Relaxed structures: Rh

In pure Rh, every Rh atom was replaced by Co, Pd or Pt. Each began in the structure of Rh, and the atoms and the lattice relaxed within its symmetry.

Co (Fm-3m), spin-polarized, relaxed in r2SCAN (GPAW):
{"group": "Fm-3m", "cell": {"a": 3.523}, "sites": [["Co", "4a", 0, 0, 0]]}
